Relaxed structures: AuZnGe

In AuZnGe, one Zn atom in 8 was replaced by Mg, Al or Ni. All runs used one cell of 24 atoms, in which the atoms and the lattice relaxed.

AuZnGe (F-43m), relaxed in PBEsol:
{"group": "F-43m", "cell": {"a": 6.051}, "sites": [["Au", "4a", 0, 0, 0], ["Ge", "4c", 0.25, 0.25, 0.25], ["Zn", "4d", 0.25, 0.25, 0.75]]}

AuZnGe (F-43m), relaxed in HSE06:
{"group": "F-43m", "cell": {"a": 6.1}, "sites": [["Au", "4a", 0, 0, 0], ["Ge", "4c", 0.25, 0.25, 0.25], ["Zn", "4d", 0.25, 0.25, 0.75]]}

AuZnGe (F-43m), relaxed in HISS:
{"group": "F-43m", "cell": {"a": 6.072}, "sites": [["Au", "4a", 0, 0, 0], ["Ge", "4c", 0.25, 0.25, 0.25], ["Zn", "4d", 0.25, 0.25, 0.75]]}

Mg substituting for Zn in AuZnGe (F-43m), 1 in 8, relaxed in r2SCAN:
{"group": "F-43m", "cell": {"a": 12.183}, "sites": [["Au", "16e", 0.1235, 0.1235, 0.6235], ["Au", "16e", 0.1256, 0.1256, 0.1256], ["Ge", "4a", 0, 0, 0], ["Ge", "4b", 0, 0, 0.5], ["Ge", "24g", 0.0002, 0.25, 0.25], ["Mg", "4d", 0.25, 0.25, 0.75], ["Zn", "4c", 0.25, 0.25, 0.25], ["Zn", "24f", 0, 0, 0.2491]]}

Mg substituting for Zn in AuZnGe (F-43m), 1 in 8, relaxed in PBEsol:
{"group": "F-43m", "cell": {"a": 12.136}, "sites": [["Au", "16e", 0.1233, 0.1233, 0.6233], ["Au", "16e", 0.1255, 0.1255, 0.1255], ["Ge", "4a", 0, 0, 0], ["Ge", "4b", 0, 0, 0.5], ["Ge", "24g", 0.0004, 0.25, 0.25], ["Mg", "4d", 0.25, 0.25, 0.75], ["Zn", "4c", 0.25, 0.25, 0.25], ["Zn", "24f", 0, 0, 0.249]]}

Mg substituting for Zn in AuZnGe (F-43m), 1 in 8, relaxed in HSE06:
{"group": "F-43m", "cell": {"a": 12.228}, "sites": [["Au", "16e", 0.1238, 0.1238, 0.6238], ["Au", "16e", 0.1256, 0.1256, 0.1256], ["Ge", "4a", 0, 0, 0], ["Ge", "4b", 0, 0, 0.5], ["Ge", "24g", 0.0003, 0.25, 0.25], ["Mg", "4d", 0.25, 0.25, 0.75], ["Zn", "4c", 0.25, 0.25, 0.25], ["Zn", "24f", 0, 0, 0.2492]]}

Mg substituting for Zn in AuZnGe (F-43m), 1 in 8, relaxed in HISS:
{"group": "F-43m", "cell": {"a": 12.174}, "sites": [["Au", "16e", 0.1237, 0.1237, 0.6237], ["Au", "16e", 0.1256, 0.1256, 0.1256], ["Ge", "4a", 0, 0, 0], ["Ge", "4b", 0, 0, 0.5], ["Ge", "24g", 0.0004, 0.25, 0.25], ["Mg", "4d", 0.25, 0.25, 0.75], ["Zn", "4c", 0.25, 0.25, 0.25], ["Zn", "24f", 0, 0, 0.2492]]}

Al substituting for Zn in AuZnGe (F-43m), 1 in 8, relaxed in r2SCAN:
{"group": "F-43m", "cell": {"a": 12.149}, "sites": [["Al", "4d", 0.25, 0.25, 0.75], ["Au", "16e", 0.1244, 0.1244, 0.1244], ["Au", "16e", 0.1266, 0.1266, 0.6266], ["Ge", "4a", 0, 0, 0], ["Ge", "4b", 0, 0, 0.5], ["Ge", "24g", 0.002, 0.25, 0.25], ["Zn", "4c", 0.25, 0.25, 0.25], ["Zn", "24f", 0, 0, 0.251]]}

Al substituting for Zn in AuZnGe (F-43m), 1 in 8, relaxed in PBEsol:
{"group": "F-43m", "cell": {"a": 12.103}, "sites": [["Al", "4d", 0.25, 0.25, 0.75], ["Au", "16e", 0.1244, 0.1244, 0.1244], ["Au", "16e", 0.1264, 0.1264, 0.6264], ["Ge", "4a", 0, 0, 0], ["Ge", "4b", 0, 0, 0.5], ["Ge", "24g", 0.0021, 0.25, 0.25], ["Zn", "4c", 0.25, 0.25, 0.25], ["Zn", "24f", 0, 0, 0.251]]}

Al substituting for Zn in AuZnGe (F-43m), 1 in 8, relaxed in HSE06:
{"group": "F-43m", "cell": {"a": 12.19}, "sites": [["Al", "4d", 0.25, 0.25, 0.75], ["Au", "16e", 0.1243, 0.1243, 0.1243], ["Au", "16e", 0.1268, 0.1268, 0.6268], ["Ge", "4a", 0, 0, 0], ["Ge", "4b", 0, 0, 0.5], ["Ge", "24g", 0.0019, 0.25, 0.25], ["Zn", "4c", 0.25, 0.25, 0.25], ["Zn", "24f", 0, 0, 0.251]]}

Al substituting for Zn in AuZnGe (F-43m), 1 in 8, relaxed in HISS:
{"group": "F-43m", "cell": {"a": 12.136}, "sites": [["Al", "4d", 0.25, 0.25, 0.75], ["Au", "16e", 0.1244, 0.1244, 0.1244], ["Au", "16e", 0.1267, 0.1267, 0.6267], ["Ge", "4a", 0, 0, 0], ["Ge", "4b", 0, 0, 0.5], ["Ge", "24g", 0.0018, 0.25, 0.25], ["Zn", "4c", 0.25, 0.25, 0.25], ["Zn", "24f", 0, 0, 0.251]]}

Ni substituting for Zn in AuZnGe (F-43m), 1 in 8, relaxed in r2SCAN:
24
Lattice="-0.2821 6.1867 6.1968 5.9093 -0.0047 5.9195 5.9046 5.9046 0" pbc="T T T"
Ge 1.29 1.654 1.657
Ge 4.398 4.45 1.733
Au 8.771 5.982 3.054
Au 2.889 5.959 3.217
Ni 4.685 4.163 4.174
Ge 4.399 1.727 4.463
Ge 7.121 4.45 4.463
Zn 7.257 7.496 4.554
Ge 1.201 4.714 4.723
Ge 4.134 7.647 4.723
Au 8.774 3.046 5.995
Au 2.89 3.211 5.973
Au 5.638 5.959 5.973
Au 11.707 5.979 5.995
Ge 7.345 7.408 7.428
Zn 7.261 4.544 7.51
Zn 4.121 7.498 7.508
Zn 10.209 7.492 7.51
Zn 7.255 10.632 7.508
Ge 4.136 4.712 7.665
Au 5.9 8.853 8.87
Au 11.572 9.085 9.108
Zn 7.258 7.495 10.648
Zn 10.059 10.599 10.618

Ni substituting for Zn in AuZnGe (F-43m), 1 in 8, relaxed in PBEsol:
24
Lattice="-0.2745 6.1573 6.1663 5.8853 -0.0025 5.8943 5.8828 5.8828 0" pbc="T T T"
Ge 1.298 1.635 1.637
Ge 4.384 4.431 1.724
Au 8.744 5.955 3.042
Au 2.879 5.937 3.203
Ni 4.649 4.167 4.172
Ge 4.386 1.72 4.439
Ge 7.095 4.43 4.439
Zn 7.236 7.462 4.537
Ge 1.2 4.688 4.694
Ge 4.128 7.615 4.694
Au 2.882 3.2 5.945
Au 5.615 5.934 5.945
Au 8.745 3.036 5.965
Au 11.663 5.954 5.965
Ge 7.314 7.384 7.397
Zn 7.236 4.529 7.475
Zn 4.115 7.472 7.482
Zn 10.17 7.462 7.475
Zn 7.226 10.584 7.482
Ge 4.129 4.687 7.63
Au 5.869 8.829 8.842
Au 11.54 9.041 9.059
Zn 7.226 7.472 10.598
Zn 10.03 10.551 10.568

Ni substituting for Zn in AuZnGe (F-43m), 1 in 8, relaxed in HSE06:
24
Lattice="-0.2836 6.2102 6.2206 5.934 -0.0075 5.9446 5.9265 5.9265 0" pbc="T T T"
Ge 1.309 1.646 1.656
Ge 4.414 4.467 1.753
Au 8.812 5.996 3.077
Au 2.896 5.985 3.238
Ni 4.707 4.174 4.186
Ge 4.417 1.747 4.484
Ge 7.134 4.465 4.484
Zn 7.288 7.52 4.577
Ge 1.209 4.722 4.73
Ge 4.16 7.672 4.73
Au 8.812 3.059 6.015
Au 2.897 3.232 6.001
Au 5.649 5.984 6.001
Au 11.749 5.996 6.015
Zn 7.292 4.566 7.537
Ge 7.365 7.442 7.467
Zn 4.126 7.528 7.541
Zn 10.242 7.516 7.537
Zn 7.28 10.681 7.541
Ge 4.164 4.718 7.695
Au 5.92 8.888 8.906
Au 11.628 9.106 9.134
Zn 7.283 7.525 10.696
Zn 10.108 10.626 10.654

Ni substituting for Zn in AuZnGe (F-43m), 1 in 8, relaxed in HISS:
24
Lattice="-0.2957 6.1857 6.1966 5.8973 -0.0074 5.9085 5.89 5.89 0" pbc="T T T"
Ge 1.285 1.651 1.66
Ge 4.385 4.441 1.743
Au 8.75 5.967 3.061
Au 2.879 5.947 3.227
Ni 4.694 4.133 4.151
Ge 4.386 1.741 4.461
Ge 7.086 4.441 4.461
Zn 7.235 7.482 4.557
Ge 1.186 4.709 4.718
Ge 4.117 7.64 4.718
Au 8.752 3.041 5.982
Au 2.876 3.223 5.97
Au 5.603 5.95 5.97
Au 11.676 5.965 5.982
Ge 7.317 7.399 7.426
Zn 7.241 4.541 7.497
Zn 4.087 7.483 7.497
Zn 10.175 7.475 7.497
Zn 7.234 10.63 7.497
Ge 4.12 4.707 7.667
Au 5.881 8.836 8.852
Au 11.541 9.065 9.094
Zn 7.239 7.478 10.639
Zn 10.032 10.574 10.601
